Relaxed structures: SiPCl

A uniaxial stress strained SiPCl along [001]. Positive strain is tensile. Indices refer to the conventional cell of the ordered crystal (Cc). The atoms and the rest of the lattice relaxed, so that the only stress is the imposed one.

SiPCl (P1), relaxed in r2SCAN+D3(BJ) (VASP):
6
Lattice="2.0432 -3.6654 3.4503 2.0414 3.6694 3.4449 -6.1693 0.0009 0.0866" pbc="T T T"
P 0.506 -3.042 3.717
Si -3.597 -2.485 3.824
Si -0.513 -1.177 3.78
P -2.579 -0.62 3.758
Cl 0.477 0.619 3.797
Cl -2.61 3.054 3.839

SiPCl (P1), -1.6% uniaxial strain along [001], relaxed in r2SCAN+D3(BJ) (VASP):
6
Lattice="2.0283 -3.681 3.4664 2.0283 3.6859 3.4608 -6.0651 -0.0008 0.0452" pbc="T T T"
P 0.501 -3.053 3.722
P -2.532 -0.626 3.743
Si -3.505 -2.51 3.803
Si -0.473 -1.169 3.779
Cl 0.498 0.637 3.804
Cl -2.533 3.051 3.824

SiPCl (P1), -1.6% uniaxial strain along [001], relaxed in PBE+D3(BJ) (VASP) (doubtful: it relaxed to a cell whose proportions differ from the given one's by over 8%):
6
Lattice="2.0809 -3.6679 3.4061 2.0823 3.6755 3.4026 -6.074 -0.002 -0.0432" pbc="T T T"
P 0.547 -3.07 3.633
P -2.491 -0.596 3.611
Si -3.46 -2.501 3.672
Si -0.423 -1.165 3.693
Cl 0.565 0.653 3.696
Cl -2.469 3.025 3.673

SiPCl (P1), -0.8% uniaxial strain along [001], relaxed in r2SCAN+D3(BJ) (VASP):
6
Lattice="2.0328 -3.6737 3.4581 2.0301 3.6748 3.4503 -6.1186 0.0017 0.0733" pbc="T T T"
P 0.499 -3.048 3.721
Si -3.557 -2.497 3.82
Si -0.497 -1.174 3.782
P -2.56 -0.623 3.755
Cl 0.485 0.626 3.8
Cl -2.579 3.051 3.835

SiPCl (P1), -0.8% uniaxial strain along [001], relaxed in PBE+D3(BJ) (VASP) (doubtful: it relaxed to a cell whose proportions differ from the given one's by over 8%):
6
Lattice="2.0872 -3.6586 3.3967 2.086 3.6632 3.3917 -6.1272 0.0004 -0.0201" pbc="T T T"
P 0.547 -3.065 3.629
P -2.516 -0.59 3.617
Si -3.51 -2.485 3.684
Si -0.446 -1.17 3.693
Cl 0.554 0.641 3.692
Cl -2.511 3.025 3.68

SiPCl (P1), +0.8% uniaxial strain along [001], relaxed in r2SCAN+D3(BJ) (VASP):
6
Lattice="2.0541 -3.6557 3.4422 2.0587 3.6688 3.4427 -6.2176 -0.0044 0.0928" pbc="T T T"
P 0.516 -3.033 3.709
Si -3.632 -2.476 3.822
Si -0.524 -1.178 3.777
P -2.594 -0.619 3.757
Cl 0.469 0.617 3.795
Cl -2.632 3.055 3.84

SiPCl (P1), +0.8% uniaxial strain along [001], relaxed in PBE+D3(BJ) (VASP) (doubtful: it relaxed to a cell whose proportions differ from the given one's by over 8%):
{"group": "Cc", "cell": {"a": 7.937, "b": 7.285, "c": 6.226, "beta": 121.56}, "sites": [["Cl", "4a", 0.2051, 0.3355, 0.7179], ["P", "4a", 0.215, 0.1695, 0.2277], ["Si", "4a", 0.2048, 0.088, 0.5544]]}

SiPCl (P1), +1.6% uniaxial strain along [001], relaxed in r2SCAN+D3(BJ) (VASP):
6
Lattice="2.0616 -3.6454 3.4336 2.0733 3.6703 3.4429 -6.2605 -0.0107 0.0981" pbc="T T T"
P 0.524 -3.023 3.7
Si -3.664 -2.468 3.82
Si -0.536 -1.178 3.773
P -2.61 -0.618 3.759
Cl 0.459 0.616 3.792
Cl -2.653 3.057 3.843

SiPCl (P1), +1.6% uniaxial strain along [001], relaxed in PBE+D3(BJ) (VASP) (doubtful: it relaxed to a cell whose proportions differ from the given one's by over 8%):
6
Lattice="2.1113 -3.6238 3.3659 2.1195 3.6529 3.3818 -6.2689 -0.0074 0.014" pbc="T T T"
P 0.565 -3.037 3.602
P -2.573 -0.576 3.627
Si -3.625 -2.446 3.688
Si -0.493 -1.171 3.684
Cl 0.527 0.631 3.677
Cl -2.596 3.03 3.693

SiPCl (P1), +1.6% uniaxial strain along [001], other dimensions held, relaxed in r2SCAN+D3(BJ) (VASP):
6
Lattice="2.076 -3.6619 3.4517 2.0754 3.6664 3.4463 -6.2669 0 0.0875" pbc="T T T"
P 0.534 -3.034 3.719
Si -3.659 -2.472 3.827
Si -0.525 -1.187 3.782
P -2.599 -0.625 3.76
Cl 0.471 0.606 3.799
Cl -2.663 3.063 3.84

SiPCl (P1), +1.6% uniaxial strain along [001], other dimensions held, relaxed in PBE+D3(BJ) (VASP) (doubtful: it relaxed to a cell whose proportions differ from the given one's by over 8%):
6
Lattice="2.1236 -3.6492 3.3834 2.1203 3.6539 3.38 -6.2755 0.0022 0.007" pbc="T T T"
P 0.572 -3.054 3.63
P -2.565 -0.59 3.629
Si -3.622 -2.458 3.697
Si -0.484 -1.186 3.693
Cl 0.536 0.617 3.679
Cl -2.606 3.042 3.679
